Relaxed structures: FeNi7

The amount of Ag in FeNi7 was varied, by putting it in place of one Ni atom (site 1 of 4) in cells of 32 and 8 atoms. In each cell the atoms and the lattice relaxed.

FeNi7 (P-6m2), spin-polarized, relaxed in PBEsol (VASP):
{"group": "P-6m2", "cell": {"a": 2.453, "c": 16.081}, "sites": [["Fe", "1a", 0, 0, 0], ["Ni", "1b", 0, 0, 0.5], ["Ni", "2g", 0, 0, 0.2507], ["Ni", "2h", "1/3", "2/3", 0.1249], ["Ni", "2h", "1/3", "2/3", 0.3754]]}

FeNi7 (P-6m2), spin-polarized, relaxed in r2SCAN (VASP):
{"group": "P-6m2", "cell": {"a": 2.463, "c": 16.287}, "sites": [["Fe", "1a", 0, 0, 0], ["Ni", "1b", 0, 0, 0.5], ["Ni", "2g", 0, 0, 0.251], ["Ni", "2h", "1/3", "2/3", 0.1259], ["Ni", "2h", "1/3", "2/3", 0.3755]]}

Ag substituting for Ni (site 1 of 4) in FeNi7 (P-6m2), 3.57% Ag, spin-polarized, relaxed in PBEsol (VASP):
{"group": "P3m1", "cell": {"a": 4.938, "c": 16.189}, "sites": [["Ag", "1a", 0, 0, 0.1276], ["Fe", "1b", "1/3", "2/3", 0.9987], ["Fe", "3d", 0.3373, 0.1686, 0.9951], ["Ni", "1a", 0, 0, 0.3778], ["Ni", "1a", 0, 0, 0.6248], ["Ni", "1a", 0, 0, 0.8724], ["Ni", "1b", "1/3", "2/3", 0.2507], ["Ni", "1b", "1/3", "2/3", 0.5014], ["Ni", "1b", "1/3", "2/3", 0.7479], ["Ni", "3d", 0.0013, 0.5006, 0.8726], ["Ni", "3d", 0.0018, 0.5009, 0.378], ["Ni", "3d", 0.3334, 0.1667, 0.5013], ["Ni", "3d", 0.3334, 0.1667, 0.7481], ["Ni", "3d", 0.3402, 0.1701, 0.2561], ["Ni", "3d", 0.5001, 0.0001, 0.6246], ["Ni", "3d", 0.5006, 0.0013, 0.1238]]}

Ag substituting for Ni (site 1 of 4) in FeNi7 (P-6m2), 3.57% Ag, spin-polarized, relaxed in r2SCAN (VASP):
{"group": "P3m1", "cell": {"a": 4.97, "c": 16.355}, "sites": [["Ag", "1a", 0, 0, 0.1288], ["Fe", "1b", "1/3", "2/3", 0.9989], ["Fe", "3d", 0.3372, 0.1686, 0.9951], ["Ni", "1a", 0, 0, 0.3781], ["Ni", "1a", 0, 0, 0.6244], ["Ni", "1a", 0, 0, 0.8711], ["Ni", "1b", "1/3", "2/3", 0.2507], ["Ni", "1b", "1/3", "2/3", 0.5012], ["Ni", "1b", "1/3", "2/3", 0.7478], ["Ni", "3d", 0.0001, 0.5001, 0.6245], ["Ni", "3d", 0.0012, 0.5006, 0.8717], ["Ni", "3d", 0.0026, 0.5013, 0.3781], ["Ni", "3d", 0.3335, 0.1668, 0.5013], ["Ni", "3d", 0.3337, 0.1669, 0.7476], ["Ni", "3d", 0.3412, 0.1706, 0.2568], ["Ni", "3d", 0.5008, 0.0016, 0.1248]]}

Ag substituting for Ni (site 1 of 4) in FeNi7 (P-6m2), 14.3% Ag, spin-polarized, relaxed in PBEsol (VASP):
8
Lattice="2.5317 0 0 -1.2658 2.1925 0 0 0 16.3988" pbc="T T T"
Ag 0 1.462 2.088
Ni 0 0 4.383
Ni 0 1.462 6.322
Ni 0 0 8.278
Ni 0 1.462 10.233
Ni 0 0 12.19
Ni 0 1.462 14.173
Fe 0 0 16.127

Ag substituting for Ni (site 1 of 4) in FeNi7 (P-6m2), 14.3% Ag, spin-polarized, relaxed in r2SCAN (VASP):
8
Lattice="2.5523 0 0 -1.2762 2.2104 0 0 0 16.5706" pbc="T T T"
Ag 0 1.474 2.13
Ni 0 0 4.467
Ni 0 1.474 6.409
Ni 0 0 8.365
Ni 0 1.474 10.342
Ni 0 0 12.29
Ni 0 1.474 14.284
Fe 0 0 16.279
